Crystal record: LiMn6P4 (R-3m)

The starting structure is that of LiFe6Ge4 (R-3m), with Fe replaced by Mn, and Ge replaced by P.

VASP relaxed the atoms and the lattice in PBE, with PBE PAW potentials (Li_sv, P, Mn_pv), a 520 eV cutoff, Gaussian smearing of 0.1 eV and 7×7×7 k-points along the computed cell's own vectors. The spins are collinear and spin–orbit coupling is left out, so no moment has an orbital part. An atom's moment is the part within a sphere round it, so the atoms' moments needn't add up to the cell's. In a test, such moments on V to Ni lay typically 0.2 to 0.4 μB from measured ordered moments. In a test, a search of spin orders like the one below ended with antiparallel spins for three in four known antiferromagnets, and with parallel ones for seven in eight ferromagnets.

Computing times, on virtual CPUs of a shared Intel Xeon server
Method | k-points | Work | Runs | Total CPU time
PBE (VASP) | 7×7×7 | 1 cell of 11 atoms, relaxed | 7 | 3.6 h
A total includes any relaxation, mostly from another method's geometry, and further runs for band edges, spin states, other properties or references, whose cells and meshes can differ.

The PBE formation energy is against the pure elements, each relaxed by the same method, and has no fitted corrections. In a test on known compounds, such values lay typically 0.05 eV per atom from measured enthalpies, and over 0.18 in one case of ten. It doesn't show whether the crystal is stable against other compounds.

The crystal is trigonal, R-3m (No. 166, hexagonal axes), with a = 4.988 Å, c = 18.219 Å. These and the sites are of the conventional cell, and the computed one has 11 atoms.

Element | Site | Position | Spin moment in PBE (μB)
Li | 3a | 0, 0, 0 | −0.01
P | 6c | 0, 0, 0.1290 | −0.09
P | 6c | 0, 0, 0.3317 | −0.10
Mn | 18h | 0.0058, 0.5029, 0.1009 | 1.88

Net spin moment of the 11-atom cell: PBE gives 10.99 μB
Formation energy: PBE gives −0.423 eV/atom
Volume: PBE gives 11.90 Å³ per atom

In PBE the state given has parallel spins, and no gap or one of under 0.1 eV. Its spins started with sizes of 4 μB on Mn. The crystal was first relaxed from a start with parallel spins, and two other patterns of signs were then tried at that geometry. The first state is the one given. The nearest other had antiparallel spins that cancel, and lay 13 meV per atom of Mn above it. An order that wasn't tried may lie lower. The relaxation kept the symmetry of the atoms and their starting spins. Any distortions of under 0.02 Å were then averaged out.